Hg2SnGeP4 (I-4)

Hg2SnGeP4 was built from Hg2SnGeAs4 (I-4) by replacing As by P.

Method
Structure relaxed by r2SCAN in the program VASP. Also run on that structure: the hybrid HSE06 (VASP). Relaxed separately: PBEsol (VASP).

Computing times, on virtual CPUs of a shared Intel Xeon server
Method | k-points | One run
r2SCAN (VASP) | 6×6×6 | not given
r2SCAN (GPAW) | 6×6×6 | 9.1 min on 8 CPUs
PBEsol (VASP) | 6×6×6 | not given
HSE06 (VASP) | 3×3×3 | not given
HSE12s (VASP) | 3×3×3 | not given
One run is the wall time to compute the 8-atom cell from scratch, at fixed geometry with those k-points, plus any analysis of its bands, orbitals and charges, which differs between methods.

Spin-orbit coupling is left out of the properties listed below, though the crystal holds Hg. The formation energy's elemental references include orthorhombic P.

Structure
The crystal is tetragonal (I-4). Its primitive cell in JSON:
{"lattice_angstrom": [[-2.9096, 2.9096, 5.6454], [2.9096, -2.9096, 5.6454], [2.9096, 2.9096, -5.6454]], "species": ["Ge", "P", "P", "P", "P", "Sn", "Hg", "Hg"], "fractional": [[0.75, 0.25, 0.5], [0.3997, 0.8957, 0.0336], [0.1043, 0.1379, 0.504], [0.8621, 0.3661, 0.9664], [0.6339, 0.6003, 0.496], [0.5, 0.5, 0.0], [0.0, 0.0, 0.0], [0.25, 0.75, 0.5]]}

Sn has 4 P at 2.52 Å; Hg has 4 P at 2.55 to 2.57 Å; Ge has 4 P at 2.34 Å.

Properties
Property | r2SCAN | HSE06 | PBEsol
Band gap (eV) | 0.18 | 0.62 | 0.00
Formation energy (eV/atom) | 0.004 | n/a | 0.015
Volume per atom (Å³) | 23.90 | n/a | 23.59

The r2SCAN gap is so narrow that the bands may be crossed or inverted.

Stability
At 0 K, the machine-learned potential MACE-MPA-0+D3(BJ) finds no imaginary vibration in a supercell of 64 atoms.